Relaxed structures from a DFT study of Ga on Sb's site in Sb2Te3 (R-3m)

They can include metastable forms and reference structures, such as a clean host or a free molecule. Learned potentials proposed many of the starting structures, and made any amorphous part.

A periodic cell (GaSb19Te30, charge -2), relaxed in r2SCAN+rVV10:
50
Lattice="10.7161 -3.7122 0 -4.2864 2.4748 -10.3073 0 14.8487 0" pbc="T T T"
Te 0.001 9.917 -10.304
Ga 2.158 1.253 -8.377
Sb -2.147 8.665 -8.355
Sb 2.142 8.675 -8.353
Sb 6.387 1.214 -8.309
Sb 0.038 4.895 -8.319
Sb 4.248 4.899 -8.344
Sb 6.427 8.655 -8.348
Sb 4.28 12.438 -8.304
Sb 0.016 12.453 -8.316
Sb -2.084 16.053 -8.324
Te 4.228 0.052 -6.659
Te 2.12 3.68 -6.678
Te -0.026 7.447 -6.657
Te 4.256 7.426 -6.668
Te -2.173 11.14 -6.652
Te 6.418 11.151 -6.654
Te 0.029 14.908 -6.66
Te -2.143 3.713 -6.641
Te 6.388 3.725 -6.648
Te 2.115 11.189 -6.625
Te 6.458 -1.25 -3.707
Te 0.041 2.453 -3.673
Te 4.286 2.468 -3.675
Te 8.599 2.457 -3.667
Te 2.147 6.161 -3.667
Te 6.448 6.203 -3.651
Te 0.032 9.882 -3.695
Te 4.318 9.861 -3.677
Te 8.592 9.877 -3.693
Te 2.161 13.6 -3.697
Sb 8.587 -2.466 -1.989
Sb 6.43 1.232 -1.993
Sb 4.266 4.973 -1.973
Sb 8.551 4.972 -1.989
Sb 2.121 8.624 -1.985
Sb -0.009 12.396 -2.008
Sb 4.301 12.373 -1.979
Sb 2.197 1.212 -1.913
Sb -0.035 4.886 -1.897
Sb 6.424 8.749 -1.893
Te 10.709 -3.707 -0.012
Te 4.321 -0.027 -0.022
Te 8.529 -0.038 -0.017
Te 2.139 3.702 -0.014
Te 6.429 3.715 -0.007
Te 10.708 3.71 -0.012
Te 8.579 7.439 -0.005
Te 2.147 11.146 -0.013
Te 6.43 11.211 -0.002

A periodic cell (GaSb19Te30), relaxed in r2SCAN+rVV10:
50
Lattice="10.7161 -3.7122 0 -4.2864 2.4748 -10.3073 0 14.8487 0" pbc="T T T"
Te 0.051 2.451 -10.274
Te 4.246 2.455 -10.306
Te -2.146 6.19 -10.272
Te 2.149 6.179 -10.294
Te 6.429 6.177 -10.293
Te 0.005 9.913 -10.291
Te 4.271 9.901 -10.304
Te 2.151 13.706 -10.28
Sb 0.025 12.389 -8.367
Sb -2.14 16.08 -8.35
Ga 2.035 1.134 -8.292
Sb 6.378 1.249 -8.302
Sb -0.008 4.913 -8.311
Sb 4.27 4.909 -8.344
Sb 2.145 8.642 -8.324
Sb -2.135 8.668 -8.296
Sb 6.442 8.66 -8.333
Sb 4.257 12.373 -8.345
Te 2.121 3.481 -6.796
Te 4.097 0.104 -6.735
Te 4.273 7.406 -6.651
Te 0.035 14.89 -6.712
Te -2.201 3.738 -6.605
Te 6.412 3.736 -6.602
Te -0.006 7.421 -6.606
Te -2.142 11.196 -6.628
Te 2.109 11.154 -6.632
Te 6.392 11.171 -6.648
Te 6.444 -1.225 -3.735
Te 0.05 2.488 -3.661
Te 8.612 2.456 -3.674
Te 6.468 6.179 -3.667
Te 0.026 9.879 -3.688
Te 4.318 9.903 -3.677
Te 8.614 9.936 -3.683
Te 2.176 13.606 -3.679
Te 4.33 2.482 -3.64
Te 2.174 6.17 -3.636
Sb 8.613 -2.433 -2.011
Sb 6.46 1.246 -1.968
Sb 4.299 4.975 -1.958
Sb 8.575 4.955 -1.973
Sb 2.146 8.66 -1.987
Sb 0.015 12.387 -1.995
Sb 4.304 12.383 -2.015
Sb 2.19 1.228 -1.912
Sb -0.032 4.929 -1.901
Sb 6.455 8.705 -1.944
Te 10.711 -3.705 -0.005
Te 2.135 11.152 -0.005

A periodic cell (GaSb19Te30, charge -1, net moment 1 μB), relaxed in r2SCAN+rVV10:
50
Lattice="10.7161 -3.7122 0 -4.2864 2.4748 -10.3073 0 14.8487 0" pbc="T T T"
Te -2.146 6.188 -10.29
Te 2.149 6.182 -10.3
Te 6.429 6.181 -10.296
Te 0.003 9.915 -10.291
Te 4.283 9.909 -10.302
Te 2.146 13.694 -10.302
Sb 0.026 12.423 -8.351
Ga 2.112 1.197 -8.305
Sb 6.387 1.231 -8.311
Sb 0.017 4.896 -8.319
Sb 4.259 4.906 -8.343
Sb -2.136 8.671 -8.309
Sb 2.151 8.658 -8.326
Sb 6.436 8.658 -8.33
Sb 4.263 12.408 -8.327
Sb -2.114 16.063 -8.345
Te 4.176 0.075 -6.69
Te 2.119 3.591 -6.729
Te 0.04 14.909 -6.698
Te -2.173 3.722 -6.628
Te 6.403 3.724 -6.624
Te -0.009 7.429 -6.628
Te 4.265 7.413 -6.647
Te -2.149 11.181 -6.629
Te 2.111 11.177 -6.623
Te 6.403 11.169 -6.649
Te 6.445 -1.237 -3.731
Te 0.04 2.475 -3.655
Te 4.308 2.483 -3.65
Te 8.604 2.458 -3.66
Te 0.031 9.875 -3.693
Te 4.315 9.865 -3.682
Te 8.601 9.896 -3.703
Te 2.163 13.61 -3.683
Te 2.159 6.161 -3.643
Te 6.458 6.191 -3.648
Sb 8.594 -2.457 -2.015
Sb 6.441 1.24 -1.979
Sb 4.281 4.976 -1.962
Sb 8.568 4.962 -1.97
Sb 2.134 8.637 -1.984
Sb -0.003 12.39 -2.01
Sb 4.301 12.376 -2.006
Sb 2.197 1.224 -1.897
Sb -0.042 4.905 -1.883
Sb 6.437 8.729 -1.911
Te 10.703 -3.707 -0.014
Te 4.329 -0.03 0
Te 8.517 -0.039 -0.003
Te 2.137 11.147 -0.01

A periodic cell (GaSb19Te30), relaxed in r2SCAN+rVV10:
50
Lattice="10.7161 -3.7122 0 -4.2864 2.4748 -10.3073 0 14.8487 0" pbc="T T T"
Te 4.225 2.447 -10.268
Te 0.058 2.459 -10.274
Te -2.139 6.195 -10.266
Te 2.164 6.183 -10.295
Te 6.431 6.179 -10.288
Te 0.009 9.914 -10.288
Te 4.28 9.904 -10.305
Te 2.162 13.7 -10.284
Sb 0.054 12.405 -8.378
Ga 2.123 1.18 -8.348
Sb 6.394 1.256 -8.294
Sb -0.004 4.925 -8.305
Sb 4.268 4.92 -8.303
Sb 2.16 8.65 -8.317
Sb -2.129 8.69 -8.281
Sb 6.466 8.663 -8.339
Sb 4.278 12.373 -8.343
Sb -2.104 16.087 -8.342
Te 2.12 3.491 -6.776
Te 4.121 0.103 -6.728
Te 6.413 11.171 -6.653
Te 0.09 14.909 -6.747
Te -2.186 3.745 -6.599
Te 6.416 3.746 -6.584
Te -0.001 7.431 -6.601
Te 4.28 7.421 -6.639
Te -2.129 11.206 -6.624
Te 2.126 11.151 -6.633
Te 6.456 -1.221 -3.731
Te 8.621 2.461 -3.672
Te 6.474 6.183 -3.666
Te 0.037 9.885 -3.683
Te 4.32 9.906 -3.67
Te 8.623 9.947 -3.68
Te 2.184 13.62 -3.671
Te 0.056 2.492 -3.649
Te 4.344 2.483 -3.635
Te 2.174 6.167 -3.626
Sb 8.621 -2.426 -2.001
Sb 6.476 1.258 -1.963
Sb 4.317 4.973 -1.953
Sb 8.584 4.964 -1.967
Sb 2.154 8.668 -1.962
Sb 0.026 12.397 -2.003
Sb 4.315 12.39 -2.016
Sb 2.205 1.24 -1.891
Sb -0.006 4.941 -1.914
Sb 6.467 8.714 -1.944
Te 0.006 0.014 0.001
Te 2.148 11.155 -0.003

A periodic cell (GaSb19Te30), relaxed in r2SCAN+rVV10:
50
Lattice="10.7161 -3.7122 0 -4.2864 2.4748 -10.3073 0 14.8487 0" pbc="T T T"
Te -2.123 6.17 -10.293
Te 0.143 2.393 -10.213
Sb 4.293 4.922 -8.391
Sb 2.157 8.639 -8.353
Sb 0.024 12.366 -8.416
Sb 4.239 12.369 -8.421
Sb -2.145 16.068 -8.362
Sb 6.387 1.255 -8.344
Sb -0.011 4.939 -8.3
Sb -2.141 8.66 -8.321
Sb 6.437 8.666 -8.332
Ga 1.908 1.299 -8.136
Te 4.042 0.127 -6.824
Te 2.135 3.615 -6.711
Te 4.284 7.393 -6.663
Te 2.131 11.137 -6.67
Te 6.389 11.163 -6.669
Te 0.004 14.859 -6.694
Te -2.189 3.717 -6.62
Te 6.431 3.714 -6.63
Te 0.006 7.422 -6.618
Te -2.129 11.177 -6.649
Te 6.434 -1.234 -3.767
Te 4.337 2.448 -3.68
Te 8.624 2.431 -3.691
Te 0.075 2.452 -3.674
Te 2.197 6.157 -3.697
Te 6.476 6.156 -3.709
Te 0.027 9.865 -3.724
Te 4.324 9.897 -3.7
Te 8.61 9.901 -3.72
Te 2.184 13.6 -3.706
Sb 8.607 -2.466 -2.053
Sb 6.468 1.238 -1.982
Sb 8.565 4.944 -2.017
Sb 4.312 4.959 -2.034
Sb 2.158 8.639 -2.034
Sb 0.021 12.369 -2.029
Sb 4.302 12.366 -2.031
Sb 2.183 1.225 -1.945
Sb -0.025 4.927 -1.882
Sb 6.453 8.718 -1.931
Te 8.564 -0.028 -0.035
Te 6.445 3.687 -0.011
Te 0.015 7.41 -0.006
Te 4.297 7.421 -0.011
Te 8.572 7.415 -0.023
Te 2.141 11.135 -0.034
Te 6.444 11.181 -0.031
Te 0.007 14.841 -0.04

A periodic cell (GaSb37Te57), relaxed in r2SCAN+rVV10:
95
Lattice="-4.2864 9.8991 -10.3073 -15.0026 3.7122 0 -4.2864 12.3739 10.3073" pbc="T T T"
Te -4.292 9.903 -10.294
Sb -17.157 12.36 -8.333
Sb -12.874 12.356 -8.338
Sb -8.587 12.355 -8.336
Te -14.998 11.128 -6.654
Te -10.717 11.126 -6.65
Te -6.431 11.135 -6.652
Te -12.852 14.848 -6.661
Te -8.585 14.84 -6.654
Te -17.144 14.853 -6.657
Te -4.288 7.417 -6.648
Te -17.154 9.899 -3.65
Te -4.3 9.899 -3.672
Te -15.015 13.613 -3.652
Te -12.85 17.327 -3.679
Te -10.719 6.188 -3.648
Te -6.421 6.197 -3.639
Te -12.858 9.902 -3.649
Te -8.57 9.911 -3.639
Te -10.706 13.608 -3.643
Te -6.441 13.615 -3.642
Te -17.153 17.309 -3.64
Te -8.561 17.322 -3.638
Sb -12.856 4.961 -1.964
Sb -8.563 4.957 -1.96
Sb -14.991 8.674 -1.961
Sb -10.706 8.667 -1.963
Sb -6.42 8.68 -1.959
Sb -17.142 12.374 -1.985
Sb -12.853 12.385 -1.964
Sb -19.3 16.088 -1.974
Sb -10.72 16.103 -1.971
Sb -6.425 16.092 -1.95
Sb -17.147 19.801 -1.956
Sb -12.844 19.787 -1.98
Sb -8.558 19.803 -1.954
Sb -4.28 4.978 -1.942
Sb -8.556 12.374 -1.936
Sb -15.045 16.063 -1.925
Te -10.716 3.712 0.005
Te -6.433 3.71 0
Te -2.149 3.722 0.008
Te -12.862 7.43 0.003
Te -8.579 7.424 -0.002
Te -15.014 11.132 -0.01
Te -10.727 11.14 0
Te -6.358 11.084 0.046
Te -17.197 14.82 0.002
Te -12.863 14.838 0.011
Te -8.586 14.842 0.012
Te -19.293 18.549 0.002
Te -15.017 18.562 0.01
Te -10.721 18.553 0.014
Te -21.435 22.27 0.014
Te -17.148 22.265 0.006
Te -12.87 22.264 0.011
Te -4.293 7.544 0.059
Sb -15.019 6.186 1.972
Sb -10.728 6.181 1.967
Sb -6.441 6.168 1.953
Ga -4.378 9.814 1.996
Sb -17.19 9.897 1.955
Sb -12.892 9.897 1.974
Sb -8.592 9.9 1.955
Sb -15.052 13.607 1.96
Sb -10.746 13.599 1.983
Sb -6.454 13.565 1.957
Sb -17.167 17.284 1.952
Sb -12.881 17.31 1.976
Sb -8.584 17.3 1.981
Sb -19.306 21.003 1.975
Sb -15.023 21.014 1.979
Sb -10.732 21.02 1.973
Te -17.322 12.454 3.503
Te -19.311 15.864 3.473
Te -10.715 8.669 3.642
Te -6.355 8.703 3.559
Te -15.026 8.682 3.651
Te -12.898 12.373 3.658
Te -8.589 12.37 3.66
Te -15.017 16.07 3.657
Te -10.73 16.085 3.666
Te -6.424 16.052 3.656
Te -17.163 19.76 3.655
Te -12.865 19.787 3.663
Te -15.017 11.139 6.669
Te -10.717 11.133 6.655
Te -6.425 11.162 6.674
Te -12.863 14.846 6.66
Te -17.152 14.853 6.672
Te -8.577 14.881 6.678
Te -19.297 18.55 6.662
Sb -14.996 13.62 8.347
Sb -10.71 13.608 8.341
Sb -6.422 13.629 8.357

A periodic cell (GaSb37Te57, charge -1, net moment 1 μB), relaxed in r2SCAN+rVV10:
95
Lattice="-4.2864 9.8991 -10.3073 -15.0026 3.7122 0 -4.2864 12.3739 10.3073" pbc="T T T"
Te -4.294 9.901 -10.302
Sb -17.16 12.365 -8.347
Sb -12.87 12.371 -8.344
Sb -8.588 12.369 -8.349
Te -4.288 7.414 -6.66
Te -15.005 11.133 -6.662
Te -10.717 11.137 -6.661
Te -6.437 11.138 -6.665
Te -17.147 14.852 -6.668
Te -12.851 14.855 -6.671
Te -8.582 14.86 -6.661
Te -10.723 6.186 -3.655
Te -6.426 6.188 -3.65
Te -17.155 9.896 -3.656
Te -12.863 9.902 -3.658
Te -8.573 9.906 -3.654
Te -4.292 9.9 -3.672
Te -15.007 13.619 -3.651
Te -12.87 17.319 -3.662
Te -10.708 13.608 -3.647
Te -6.44 13.616 -3.648
Te -17.149 17.318 -3.646
Te -8.572 17.322 -3.642
Sb -12.859 4.954 -1.971
Sb -8.559 4.96 -1.972
Sb -14.997 8.67 -1.973
Sb -10.704 8.673 -1.975
Sb -6.413 8.677 -1.968
Sb -17.136 12.377 -1.981
Sb -12.836 12.388 -1.974
Sb -19.29 16.085 -1.974
Sb -10.727 16.075 -1.971
Sb -6.43 16.09 -1.962
Sb -17.14 19.806 -1.968
Sb -12.862 19.78 -1.975
Sb -8.58 19.803 -1.961
Sb -4.278 5.021 -1.91
Sb -8.523 12.354 -1.916
Sb -15.047 16.06 -1.917
Te -10.717 3.712 -0.005
Te -6.435 3.715 -0.008
Te -2.149 3.72 -0.002
Te -12.863 7.424 -0.009
Te -8.573 7.427 -0.014
Te -4.292 7.505 0.012
Te -15.011 11.133 -0.012
Te -10.719 11.135 -0.01
Te -6.375 11.095 0.005
Te -17.199 14.811 0.002
Te -12.862 14.835 0.004
Te -8.58 14.841 -0.001
Te -19.29 18.549 -0.003
Te -15.013 18.562 0.006
Te -10.723 18.553 0.007
Te -21.438 22.27 0.004
Te -17.148 22.269 0.004
Te -12.867 22.271 0.007
Sb -15.02 6.189 1.96
Sb -10.717 6.182 1.959
Sb -6.422 6.215 1.959
Sb -17.178 9.927 1.96
Sb -12.87 9.888 1.959
Sb -8.546 9.891 1.96
Ga -4.307 9.868 1.992
Sb -15.06 13.583 1.976
Sb -10.735 13.591 1.967
Sb -6.425 13.554 1.957
Sb -17.19 17.273 1.966
Sb -12.886 17.303 1.961
Sb -8.581 17.297 1.965
Sb -19.304 21.014 1.962
Sb -15.03 21.015 1.969
Sb -10.734 21.017 1.961
Te -19.302 15.953 3.548
Te -15.014 8.677 3.639
Te -10.706 8.666 3.633
Te -6.359 8.703 3.578
Te -17.254 12.423 3.566
Te -12.874 12.363 3.648
Te -8.571 12.361 3.65
Te -10.723 16.073 3.646
Te -6.427 16.053 3.64
Te -17.163 19.771 3.649
Te -12.866 19.784 3.649
Te -15.02 16.065 3.65
Te -15.012 11.141 6.661
Te -10.718 11.133 6.654
Te -6.434 11.145 6.666
Te -17.154 14.845 6.661
Te -12.863 14.846 6.658
Te -8.576 14.871 6.676
Te -19.296 18.555 6.653
Sb -14.998 13.617 8.345
Sb -10.694 13.63 8.338
Sb -6.437 13.634 8.346

A periodic cell (GaSb37Te57, charge -2), relaxed in r2SCAN+rVV10:
95
Lattice="-4.2864 9.8991 -10.3073 -15.0026 3.7122 0 -4.2864 12.3739 10.3073" pbc="T T T"
Te -4.288 9.903 -10.29
Sb -17.153 12.378 -8.327
Sb -12.859 12.39 -8.308
Sb -8.577 12.382 -8.323
Te -4.29 7.418 -6.616
Te -15.005 11.141 -6.615
Te -10.718 11.146 -6.612
Te -6.437 11.146 -6.616
Te -17.148 14.856 -6.618
Te -12.859 14.864 -6.608
Te -8.575 14.877 -6.597
Te -10.712 6.188 -3.678
Te -6.413 6.183 -3.667
Te -17.146 9.9 -3.663
Te -12.853 9.902 -3.678
Te -8.565 9.909 -3.671
Te -4.278 9.904 -3.678
Te -14.996 13.624 -3.67
Te -10.707 13.609 -3.665
Te -6.428 13.615 -3.667
Te -17.139 17.327 -3.667
Te -12.869 17.315 -3.659
Te -8.569 17.332 -3.678
Sb -12.864 4.955 -1.978
Sb -8.554 4.963 -1.972
Sb -15.003 8.665 -1.977
Sb -10.698 8.674 -1.974
Sb -6.406 8.677 -1.958
Sb -17.126 12.39 -1.96
Sb -12.823 12.381 -1.974
Sb -19.272 16.08 -1.955
Sb -10.737 16.058 -1.976
Sb -6.442 16.084 -1.978
Sb -17.143 19.808 -1.981
Sb -12.875 19.763 -1.98
Sb -8.596 19.798 -1.979
Sb -4.277 5.046 -1.871
Sb -8.495 12.339 -1.886
Sb -15.048 16.054 -1.904
Te -10.716 3.716 0.01
Te -6.432 3.72 0.007
Te -2.141 3.722 0.012
Te -12.857 7.428 0.007
Te -8.566 7.429 0.005
Te -4.284 7.477 0.008
Te -15.004 11.141 0.013
Te -10.71 11.136 0
Te -6.386 11.114 0.001
Te -17.177 14.828 0.008
Te -12.852 14.843 0.01
Te -8.566 14.846 0.006
Te -19.284 18.556 0.016
Te -15.003 18.563 0.013
Te -10.716 18.559 0.02
Te -21.433 22.271 0.019
Te -17.146 22.277 0.023
Te -12.857 22.281 0.02
Sb -15.005 6.197 1.99
Sb -10.702 6.194 1.993
Sb -6.405 6.263 2.033
Sb -12.845 9.896 1.991
Sb -8.498 9.883 2.029
Ga -4.277 9.902 1.957
Sb -17.152 9.968 2.029
Sb -15.067 13.577 2.024
Sb -10.712 13.596 1.99
Sb -6.383 13.568 2.021
Sb -17.204 17.267 2.02
Sb -12.885 17.307 1.982
Sb -8.572 17.302 1.991
Sb -19.29 21.032 1.987
Sb -15.021 21.023 1.99
Sb -10.723 21.024 1.983
Te -14.999 8.673 3.692
Te -10.707 8.665 3.692
Te -6.393 8.689 3.675
Te -17.174 12.398 3.68
Te -12.849 12.368 3.691
Te -8.551 12.36 3.708
Te -19.29 16.044 3.672
Te -15.021 16.069 3.705
Te -10.721 16.072 3.692
Te -6.433 16.075 3.694
Te -17.149 19.793 3.692
Te -12.865 19.79 3.693
Te -14.999 11.143 6.63
Te -10.711 11.135 6.637
Te -6.423 11.136 6.636
Te -12.852 14.849 6.638
Te -17.142 14.85 6.632
Te -8.568 14.861 6.65
Te -19.288 18.566 6.627
Sb -15.001 13.613 8.338
Sb -10.685 13.649 8.344
Sb -6.45 13.64 8.336

A periodic cell (GaSb37Te57), relaxed in r2SCAN+rVV10:
95
Lattice="-4.2864 9.8991 -10.3073 -15.0026 3.7122 0 -4.2864 12.3739 10.3073" pbc="T T T"
Te -4.291 9.902 -10.293
Sb -17.148 12.367 -8.317
Sb -12.869 12.368 -8.318
Sb -8.58 12.362 -8.318
Te -4.289 7.416 -6.62
Te -15.005 11.129 -6.616
Te -10.725 11.125 -6.616
Te -6.436 11.135 -6.617
Te -17.151 14.855 -6.615
Te -12.858 14.861 -6.622
Te -8.583 14.851 -6.616
Te -10.719 6.183 -3.68
Te -6.427 6.189 -3.672
Te -17.152 9.895 -3.68
Te -12.861 9.894 -3.688
Te -8.571 9.904 -3.672
Te -4.289 9.898 -3.702
Te -15.002 13.611 -3.681
Te -10.706 13.609 -3.676
Te -6.436 13.608 -3.675
Te -17.15 17.315 -3.678
Te -12.844 17.333 -3.686
Te -8.572 17.322 -3.674
Sb -12.863 4.949 -1.981
Sb -8.572 4.951 -1.971
Sb -4.29 4.968 -1.959
Sb -15.001 8.663 -1.982
Sb -10.717 8.661 -1.977
Sb -6.426 8.672 -1.976
Sb -17.151 12.378 -1.99
Sb -12.858 12.374 -1.981
Sb -19.298 16.077 -1.985
Sb -10.725 16.094 -1.99
Sb -6.437 16.087 -1.973
Sb -17.157 19.797 -1.981
Sb -12.856 19.785 -1.997
Sb -8.569 19.797 -1.971
Sb -8.563 12.367 -1.949
Sb -15.045 16.062 -1.941
Te -10.716 3.712 0.009
Te -6.431 3.718 0.005
Te -2.151 3.722 0.009
Te -12.864 7.429 0.004
Te -8.574 7.426 -0.002
Te -15.012 11.129 -0.012
Te -10.718 11.138 0.007
Te -6.355 11.088 0.04
Te -17.194 14.818 -0.01
Te -12.869 14.839 0.006
Te -8.58 14.838 0.012
Te -19.292 18.553 -0.005
Te -15.016 18.553 0
Te -10.727 18.554 0.011
Te -21.437 22.269 0.013
Te -17.15 22.266 0.008
Te -12.87 22.27 0.019
Te -4.292 7.544 0.057
Sb -15.012 6.193 1.99
Sb -10.722 6.189 1.987
Sb -6.43 6.191 1.982
Ga -4.38 9.82 2.028
Sb -17.182 9.914 1.974
Sb -12.882 9.904 1.993
Sb -8.571 9.898 1.981
Sb -15.053 13.619 1.959
Sb -10.739 13.605 1.995
Sb -6.439 13.568 1.967
Sb -17.164 17.278 1.95
Sb -12.869 17.316 1.993
Sb -8.575 17.305 1.992
Sb -19.296 21.007 1.992
Sb -15.019 21.017 1.991
Sb -10.723 21.027 1.985
Te -17.302 12.452 3.536
Te -19.298 15.894 3.515
Te -6.358 8.708 3.588
Te -15.024 8.685 3.692
Te -10.711 8.669 3.686
Te -12.908 12.381 3.686
Te -8.585 12.369 3.689
Te -15.024 16.076 3.681
Te -10.727 16.083 3.698
Te -6.427 16.053 3.689
Te -17.17 19.752 3.685
Te -12.868 19.793 3.692
Te -15.03 11.146 6.62
Te -10.72 11.142 6.619
Te -6.429 11.142 6.636
Te -17.151 14.845 6.633
Te -12.862 14.846 6.632
Te -8.573 14.867 6.643
Te -19.294 18.53 6.622
Sb -15.007 13.612 8.331
Sb -10.719 13.607 8.334
Sb -6.429 13.61 8.34

A periodic cell (GaSb37Te57, charge -1, net moment 1 μB), relaxed in r2SCAN+rVV10:
95
Lattice="-4.2864 9.8991 -10.3073 -15.0026 3.7122 0 -4.2864 12.3739 10.3073" pbc="T T T"
Te -4.294 9.898 -10.302
Sb -17.153 12.373 -8.332
Sb -12.865 12.38 -8.323
Sb -8.581 12.372 -8.332
Te -4.291 7.416 -6.627
Te -15.007 11.134 -6.626
Te -10.724 11.136 -6.625
Te -6.44 11.14 -6.629
Te -17.151 14.856 -6.629
Te -12.857 14.867 -6.63
Te -8.581 14.863 -6.622
Te -10.72 6.182 -3.69
Te -6.421 6.181 -3.684
Te -17.152 9.895 -3.684
Te -12.86 9.896 -3.698
Te -8.57 9.906 -3.683
Te -4.285 9.9 -3.703
Te -15.005 13.616 -3.686
Te -10.709 13.608 -3.681
Te -6.435 13.611 -3.681
Te -17.146 17.319 -3.683
Te -12.864 17.319 -3.679
Te -8.576 17.322 -3.684
Sb -12.868 4.949 -1.988
Sb -8.564 4.953 -1.987
Sb -15.003 8.662 -1.992
Sb -10.711 8.666 -1.991
Sb -6.418 8.669 -1.982
Sb -17.143 12.378 -1.987
Sb -12.841 12.378 -1.992
Sb -19.29 16.078 -1.984
Sb -10.735 16.069 -1.993
Sb -6.442 16.085 -1.985
Sb -17.15 19.802 -1.992
Sb -12.87 19.771 -1.995
Sb -8.587 19.795 -1.983
Sb -4.285 5.011 -1.921
Sb -8.526 12.349 -1.923
Sb -15.052 16.054 -1.93
Te -10.718 3.713 -0.002
Te -6.434 3.714 -0.008
Te -2.149 3.717 -0.005
Te -12.863 7.426 -0.007
Te -8.572 7.426 -0.015
Te -4.291 7.491 0.008
Te -15.01 11.133 -0.011
Te -10.72 11.135 -0.011
Te -6.381 11.103 0
Te -17.198 14.814 -0.002
Te -12.866 14.837 -0.003
Te -8.576 14.841 0
Te -19.291 18.551 -0.005
Te -15.014 18.556 -0.002
Te -10.726 18.553 0.007
Te -21.438 22.269 0.006
Te -17.15 22.269 0.006
Te -12.867 22.273 0.009
Sb -15.012 6.193 1.977
Sb -10.711 6.192 1.979
Sb -6.413 6.225 1.982
Sb -17.17 9.937 1.979
Sb -12.864 9.896 1.98
Sb -8.533 9.893 1.982
Ga -4.302 9.881 2.021
Sb -15.059 13.595 1.981
Sb -10.73 13.598 1.98
Sb -6.415 13.565 1.977
Sb -17.184 17.273 1.974
Sb -12.88 17.309 1.978
Sb -8.575 17.302 1.983
Sb -19.296 21.019 1.978
Sb -15.023 21.019 1.981
Sb -10.727 21.023 1.974
Te -6.359 8.706 3.603
Te -17.238 12.421 3.602
Te -19.297 15.979 3.594
Te -15.015 8.677 3.677
Te -10.705 8.667 3.675
Te -12.882 12.37 3.68
Te -8.574 12.361 3.683
Te -15.025 16.069 3.683
Te -10.726 16.073 3.683
Te -6.432 16.059 3.68
Te -17.164 19.769 3.679
Te -12.87 19.789 3.683
Te -15.017 11.142 6.616
Te -10.718 11.133 6.616
Te -6.432 11.131 6.628
Te -17.151 14.844 6.624
Te -12.857 14.843 6.62
Te -8.575 14.856 6.634
Te -19.295 18.545 6.614
Sb -15.004 13.611 8.324
Sb -10.701 13.624 8.325
Sb -6.447 13.622 8.323

A periodic cell (GaSb19Te30), relaxed in HSE06:
50
Lattice="10.7161 -3.7122 0 -4.2864 2.4748 -10.3073 0 14.8487 0" pbc="T T T"
Te 0.064 2.445 -10.268
Te 4.242 2.456 -10.304
Te -2.145 6.19 -10.275
Te 2.153 6.18 -10.294
Te 6.434 6.18 -10.291
Te 0.006 9.913 -10.294
Te 4.274 9.907 -10.306
Te 2.152 13.718 -10.267
Sb 4.28 4.913 -8.358
Sb 0.029 12.377 -8.375
Sb 4.268 12.36 -8.355
Sb -2.141 16.078 -8.364
Ga 2.043 1.13 -8.285
Sb 6.391 1.249 -8.314
Sb -0.015 4.914 -8.33
Sb 2.151 8.637 -8.332
Sb -2.131 8.66 -8.305
Sb 6.443 8.652 -8.341
Te 4.119 0.085 -6.782
Te 2.118 3.491 -6.84
Te 0.036 14.878 -6.75
Te 4.272 7.403 -6.677
Te 2.121 11.148 -6.667
Te -2.138 11.189 -6.664
Te 6.408 11.157 -6.679
Te -2.191 3.729 -6.645
Te 6.421 3.73 -6.64
Te 0.002 7.412 -6.643
Te 6.432 -1.218 -3.698
Te 0.031 2.498 -3.623
Te 4.317 2.487 -3.616
Te 8.6 2.461 -3.631
Te 2.173 6.18 -3.608
Te 6.455 6.183 -3.63
Te 0.014 9.887 -3.649
Te 4.307 9.912 -3.635
Te 8.609 9.941 -3.645
Te 2.168 13.617 -3.638
Sb 8.606 -2.43 -2.002
Sb 6.45 1.255 -1.963
Sb 4.291 4.972 -1.955
Sb 8.57 4.958 -1.962
Sb 2.138 8.66 -1.976
Sb 0.016 12.391 -1.98
Sb 4.3 12.388 -2.005
Sb 2.183 1.239 -1.904
Sb -0.033 4.935 -1.889
Sb 6.452 8.695 -1.941
Te 10.711 -3.7 -0.009
Te 2.137 11.153 -0.002

A periodic cell (GaSb19Te30, charge -1, net moment 1 μB), relaxed in HSE06:
50
Lattice="10.7161 -3.7122 0 -4.2864 2.4748 -10.3073 0 14.8487 0" pbc="T T T"
Te -2.148 6.189 -10.296
Te 2.152 6.181 -10.299
Te 6.432 6.182 -10.297
Te 0.003 9.911 -10.296
Te 4.284 9.909 -10.306
Te 2.147 13.688 -10.3
Sb 0.029 12.417 -8.359
Sb -2.113 16.061 -8.357
Ga 2.125 1.201 -8.304
Sb 6.391 1.224 -8.32
Sb 0.016 4.897 -8.33
Sb 4.262 4.902 -8.35
Sb -2.133 8.662 -8.32
Sb 2.152 8.652 -8.338
Sb 6.438 8.656 -8.345
Sb 4.277 12.4 -8.338
Te 2.116 3.606 -6.758
Te 4.195 0.049 -6.721
Te -2.166 3.719 -6.664
Te 6.412 3.716 -6.657
Te -0.003 7.419 -6.659
Te 4.272 7.41 -6.681
Te -2.152 11.169 -6.667
Te 2.126 11.17 -6.663
Te 6.414 11.155 -6.678
Te 0.034 14.896 -6.736
Te 6.434 -1.236 -3.682
Te 0.015 9.879 -3.652
Te 8.597 9.905 -3.657
Te 2.159 13.617 -3.65
Te 0.024 2.489 -3.627
Te 4.296 2.482 -3.619
Te 8.596 2.468 -3.627
Te 2.157 6.173 -3.613
Te 6.45 6.185 -3.625
Te 4.31 9.887 -3.643
Sb 8.599 -2.45 -2.001
Sb 6.441 1.248 -1.973
Sb 4.28 4.979 -1.959
Sb 8.552 4.966 -1.962
Sb 2.132 8.643 -1.977
Sb 0.004 12.395 -1.997
Sb 4.292 12.38 -1.993
Sb 2.188 1.228 -1.888
Sb -0.049 4.905 -1.876
Sb 6.43 8.725 -1.904
Te 10.704 -3.705 -0.017
Te 4.328 -0.024 0.001
Te 8.521 -0.031 -0.003
Te 2.142 11.148 -0.004
